Relaxed structures: Ga3AlTeSe3

Hydrostatic pressure was applied to Ga3AlTeSe3. The atoms and the lattice relaxed at each pressure.

Ga3AlTeSe3 (P3m1), relaxed in rev-vdW-DF2 (VASP):
{"group": "P3m1", "cell": {"a": 3.869, "c": 32.624}, "sites": [["Al", "1a", 0, 0, 0.7194], ["Al", "1b", "1/3", "2/3", 0.0413], ["Ga", "1a", 0, 0, 0.7959], ["Ga", "1b", "1/3", "2/3", 0.4638], ["Ga", "1b", "1/3", "2/3", 0.5387], ["Ga", "1b", "1/3", "2/3", 0.9647], ["Ga", "1c", "2/3", "1/3", 0.2081], ["Ga", "1c", "2/3", "1/3", 0.2833], ["Se", "1a", 0, 0, 0.0754], ["Se", "1a", 0, 0, 0.9293], ["Se", "1b", "1/3", "2/3", 0.1731], ["Se", "1b", "1/3", "2/3", 0.3186], ["Se", "1b", "1/3", "2/3", 0.8314], ["Se", "1c", "2/3", "1/3", 0.5739], ["Te", "1b", "1/3", "2/3", 0.6768], ["Te", "1c", "2/3", "1/3", 0.4213]]}

Ga3AlTeSe3 (P3m1), at 1 GPa, relaxed in HSE06+D3 (VASP):
{"group": "P3m1", "cell": {"a": 3.814, "c": 32.376}, "sites": [["Al", "1a", 0, 0, 0.7191], ["Al", "1b", "1/3", "2/3", 0.0415], ["Ga", "1a", 0, 0, 0.7958], ["Ga", "1b", "1/3", "2/3", 0.4635], ["Ga", "1b", "1/3", "2/3", 0.5385], ["Ga", "1b", "1/3", "2/3", 0.9648], ["Ga", "1c", "2/3", "1/3", 0.2084], ["Ga", "1c", "2/3", "1/3", 0.2838], ["Se", "1a", 0, 0, 0.0752], ["Se", "1a", 0, 0, 0.93], ["Se", "1b", "1/3", "2/3", 0.1739], ["Se", "1b", "1/3", "2/3", 0.3185], ["Se", "1b", "1/3", "2/3", 0.8307], ["Se", "1c", "2/3", "1/3", 0.5733], ["Te", "1b", "1/3", "2/3", 0.6768], ["Te", "1c", "2/3", "1/3", 0.4213]]}

Ga3AlTeSe3 (P3m1), at 1 GPa, relaxed in rev-vdW-DF2 (VASP):
{"group": "P3m1", "cell": {"a": 3.843, "c": 31.977}, "sites": [["Al", "1a", 0, 0, 0.7188], ["Al", "1b", "1/3", "2/3", 0.0421], ["Ga", "1a", 0, 0, 0.7965], ["Ga", "1b", "1/3", "2/3", 0.4632], ["Ga", "1b", "1/3", "2/3", 0.5392], ["Ga", "1b", "1/3", "2/3", 0.9643], ["Ga", "1c", "2/3", "1/3", 0.2073], ["Ga", "1c", "2/3", "1/3", 0.2837], ["Se", "1a", 0, 0, 0.077], ["Se", "1a", 0, 0, 0.9282], ["Se", "1b", "1/3", "2/3", 0.1716], ["Se", "1b", "1/3", "2/3", 0.3198], ["Se", "1b", "1/3", "2/3", 0.8328], ["Se", "1c", "2/3", "1/3", 0.5753], ["Te", "1b", "1/3", "2/3", 0.6753], ["Te", "1c", "2/3", "1/3", 0.4197]]}

Ga3AlTeSe3 (P3m1), at 1 GPa, relaxed in r2SCAN+D3(BJ) (VASP):
{"group": "P3m1", "cell": {"a": 3.813, "c": 32.024}, "sites": [["Al", "1a", 0, 0, 0.7196], ["Al", "1b", "1/3", "2/3", 0.0417], ["Ga", "1a", 0, 0, 0.7968], ["Ga", "1b", "1/3", "2/3", 0.4634], ["Ga", "1b", "1/3", "2/3", 0.5388], ["Ga", "1b", "1/3", "2/3", 0.9647], ["Ga", "1c", "2/3", "1/3", 0.2074], ["Ga", "1c", "2/3", "1/3", 0.2831], ["Se", "1a", 0, 0, 0.0758], ["Se", "1a", 0, 0, 0.9294], ["Se", "1b", "1/3", "2/3", 0.1726], ["Se", "1b", "1/3", "2/3", 0.3182], ["Se", "1b", "1/3", "2/3", 0.8321], ["Se", "1c", "2/3", "1/3", 0.5739], ["Te", "1b", "1/3", "2/3", 0.6767], ["Te", "1c", "2/3", "1/3", 0.4208]]}

Ga3AlTeSe3 (P3m1), at 2 GPa, relaxed in HSE06+D3 (VASP):
{"group": "P3m1", "cell": {"a": 3.792, "c": 31.781}, "sites": [["Al", "1a", 0, 0, 0.7187], ["Al", "1b", "1/3", "2/3", 0.042], ["Ga", "1a", 0, 0, 0.7965], ["Ga", "1b", "1/3", "2/3", 0.4632], ["Ga", "1b", "1/3", "2/3", 0.5394], ["Ga", "1b", "1/3", "2/3", 0.9641], ["Ga", "1c", "2/3", "1/3", 0.2076], ["Ga", "1c", "2/3", "1/3", 0.2841], ["Se", "1a", 0, 0, 0.0765], ["Se", "1a", 0, 0, 0.9286], ["Se", "1b", "1/3", "2/3", 0.1724], ["Se", "1b", "1/3", "2/3", 0.3196], ["Se", "1b", "1/3", "2/3", 0.8321], ["Se", "1c", "2/3", "1/3", 0.5748], ["Te", "1b", "1/3", "2/3", 0.6754], ["Te", "1c", "2/3", "1/3", 0.4201]]}

Ga3AlTeSe3 (P3m1), at 2 GPa, relaxed in rev-vdW-DF2 (VASP):
{"group": "P3m1", "cell": {"a": 3.819, "c": 31.545}, "sites": [["Al", "1a", 0, 0, 0.7185], ["Al", "1b", "1/3", "2/3", 0.0425], ["Ga", "1a", 0, 0, 0.7969], ["Ga", "1b", "1/3", "2/3", 0.4629], ["Ga", "1b", "1/3", "2/3", 0.5396], ["Ga", "1b", "1/3", "2/3", 0.964], ["Ga", "1c", "2/3", "1/3", 0.207], ["Ga", "1c", "2/3", "1/3", 0.2841], ["Se", "1a", 0, 0, 0.078], ["Se", "1a", 0, 0, 0.9273], ["Se", "1b", "1/3", "2/3", 0.1707], ["Se", "1b", "1/3", "2/3", 0.3208], ["Se", "1b", "1/3", "2/3", 0.8338], ["Se", "1c", "2/3", "1/3", 0.5763], ["Te", "1b", "1/3", "2/3", 0.6742], ["Te", "1c", "2/3", "1/3", 0.4187]]}

Ga3AlTeSe3 (P3m1), at 2 GPa, relaxed in r2SCAN+D3(BJ) (VASP):
{"group": "P3m1", "cell": {"a": 3.792, "c": 31.577}, "sites": [["Al", "1a", 0, 0, 0.7193], ["Al", "1b", "1/3", "2/3", 0.0421], ["Ga", "1a", 0, 0, 0.7972], ["Ga", "1b", "1/3", "2/3", 0.4632], ["Ga", "1b", "1/3", "2/3", 0.5392], ["Ga", "1b", "1/3", "2/3", 0.9642], ["Ga", "1c", "2/3", "1/3", 0.207], ["Ga", "1c", "2/3", "1/3", 0.2834], ["Se", "1a", 0, 0, 0.0767], ["Se", "1a", 0, 0, 0.9284], ["Se", "1b", "1/3", "2/3", 0.1716], ["Se", "1b", "1/3", "2/3", 0.3192], ["Se", "1b", "1/3", "2/3", 0.8331], ["Se", "1c", "2/3", "1/3", 0.5749], ["Te", "1b", "1/3", "2/3", 0.6757], ["Te", "1c", "2/3", "1/3", 0.4198]]}

Ga3AlTeSe3 (P3m1), at 3 GPa, relaxed in HSE06+D3 (VASP):
{"group": "P3m1", "cell": {"a": 3.771, "c": 31.365}, "sites": [["Al", "1a", 0, 0, 0.7183], ["Al", "1b", "1/3", "2/3", 0.0425], ["Ga", "1a", 0, 0, 0.7969], ["Ga", "1b", "1/3", "2/3", 0.4629], ["Ga", "1b", "1/3", "2/3", 0.5397], ["Ga", "1b", "1/3", "2/3", 0.9639], ["Ga", "1c", "2/3", "1/3", 0.2072], ["Ga", "1c", "2/3", "1/3", 0.2844], ["Se", "1a", 0, 0, 0.0775], ["Se", "1a", 0, 0, 0.9278], ["Se", "1b", "1/3", "2/3", 0.1714], ["Se", "1b", "1/3", "2/3", 0.3204], ["Se", "1b", "1/3", "2/3", 0.8331], ["Se", "1c", "2/3", "1/3", 0.5758], ["Te", "1b", "1/3", "2/3", 0.6744], ["Te", "1c", "2/3", "1/3", 0.419]]}

Ga3AlTeSe3 (P3m1), at 3 GPa, relaxed in rev-vdW-DF2 (VASP):
{"group": "P3m1", "cell": {"a": 3.797, "c": 31.209}, "sites": [["Al", "1a", 0, 0, 0.7183], ["Al", "1b", "1/3", "2/3", 0.0429], ["Ga", "1a", 0, 0, 0.7972], ["Ga", "1b", "1/3", "2/3", 0.4625], ["Ga", "1b", "1/3", "2/3", 0.5397], ["Ga", "1b", "1/3", "2/3", 0.9639], ["Ga", "1c", "2/3", "1/3", 0.2067], ["Ga", "1c", "2/3", "1/3", 0.2842], ["Se", "1a", 0, 0, 0.0789], ["Se", "1a", 0, 0, 0.9267], ["Se", "1b", "1/3", "2/3", 0.1699], ["Se", "1b", "1/3", "2/3", 0.3214], ["Se", "1b", "1/3", "2/3", 0.8346], ["Se", "1c", "2/3", "1/3", 0.5769], ["Te", "1b", "1/3", "2/3", 0.6734], ["Te", "1c", "2/3", "1/3", 0.4178]]}

Ga3AlTeSe3 (P3m1), at 3 GPa, relaxed in r2SCAN+D3(BJ) (VASP):
{"group": "P3m1", "cell": {"a": 3.772, "c": 31.245}, "sites": [["Al", "1a", 0, 0, 0.7189], ["Al", "1b", "1/3", "2/3", 0.0423], ["Ga", "1a", 0, 0, 0.7972], ["Ga", "1b", "1/3", "2/3", 0.4633], ["Ga", "1b", "1/3", "2/3", 0.5398], ["Ga", "1b", "1/3", "2/3", 0.9639], ["Ga", "1c", "2/3", "1/3", 0.2067], ["Ga", "1c", "2/3", "1/3", 0.2836], ["Se", "1a", 0, 0, 0.0773], ["Se", "1a", 0, 0, 0.9276], ["Se", "1b", "1/3", "2/3", 0.1708], ["Se", "1b", "1/3", "2/3", 0.3198], ["Se", "1b", "1/3", "2/3", 0.8336], ["Se", "1c", "2/3", "1/3", 0.576], ["Te", "1b", "1/3", "2/3", 0.6748], ["Te", "1c", "2/3", "1/3", 0.4194]]}

Ga3AlTeSe3 (P3m1), at 4 GPa, relaxed in HSE06+D3 (VASP):
{"group": "P3m1", "cell": {"a": 3.754, "c": 31.059}, "sites": [["Al", "1a", 0, 0, 0.7182], ["Al", "1b", "1/3", "2/3", 0.0425], ["Ga", "1a", 0, 0, 0.7973], ["Ga", "1b", "1/3", "2/3", 0.4627], ["Ga", "1b", "1/3", "2/3", 0.5401], ["Ga", "1b", "1/3", "2/3", 0.9635], ["Ga", "1c", "2/3", "1/3", 0.2069], ["Ga", "1c", "2/3", "1/3", 0.2845], ["Se", "1a", 0, 0, 0.078], ["Se", "1a", 0, 0, 0.927], ["Se", "1b", "1/3", "2/3", 0.1706], ["Se", "1b", "1/3", "2/3", 0.3211], ["Se", "1b", "1/3", "2/3", 0.8339], ["Se", "1c", "2/3", "1/3", 0.5766], ["Te", "1b", "1/3", "2/3", 0.6738], ["Te", "1c", "2/3", "1/3", 0.4184]]}

Ga3AlTeSe3 (P3m1), at 4 GPa, relaxed in rev-vdW-DF2 (VASP):
{"group": "P3m1", "cell": {"a": 3.776, "c": 30.936}, "sites": [["Al", "1a", 0, 0, 0.7182], ["Al", "1b", "1/3", "2/3", 0.0431], ["Ga", "1a", 0, 0, 0.7974], ["Ga", "1b", "1/3", "2/3", 0.4624], ["Ga", "1b", "1/3", "2/3", 0.5399], ["Ga", "1b", "1/3", "2/3", 0.9638], ["Ga", "1c", "2/3", "1/3", 0.2064], ["Ga", "1c", "2/3", "1/3", 0.2843], ["Se", "1a", 0, 0, 0.0795], ["Se", "1a", 0, 0, 0.9261], ["Se", "1b", "1/3", "2/3", 0.1692], ["Se", "1b", "1/3", "2/3", 0.3219], ["Se", "1b", "1/3", "2/3", 0.8353], ["Se", "1c", "2/3", "1/3", 0.5776], ["Te", "1b", "1/3", "2/3", 0.6728], ["Te", "1c", "2/3", "1/3", 0.4171]]}

Ga3AlTeSe3 (P3m1), at 4 GPa, relaxed in r2SCAN+D3(BJ) (VASP):
{"group": "P3m1", "cell": {"a": 3.754, "c": 30.963}, "sites": [["Al", "1a", 0, 0, 0.7184], ["Al", "1b", "1/3", "2/3", 0.0425], ["Ga", "1a", 0, 0, 0.7971], ["Ga", "1b", "1/3", "2/3", 0.4629], ["Ga", "1b", "1/3", "2/3", 0.5398], ["Ga", "1b", "1/3", "2/3", 0.9637], ["Ga", "1c", "2/3", "1/3", 0.207], ["Ga", "1c", "2/3", "1/3", 0.2843], ["Se", "1a", 0, 0, 0.078], ["Se", "1a", 0, 0, 0.927], ["Se", "1b", "1/3", "2/3", 0.1707], ["Se", "1b", "1/3", "2/3", 0.3209], ["Se", "1b", "1/3", "2/3", 0.834], ["Se", "1c", "2/3", "1/3", 0.5764], ["Te", "1b", "1/3", "2/3", 0.6738], ["Te", "1c", "2/3", "1/3", 0.4185]]}
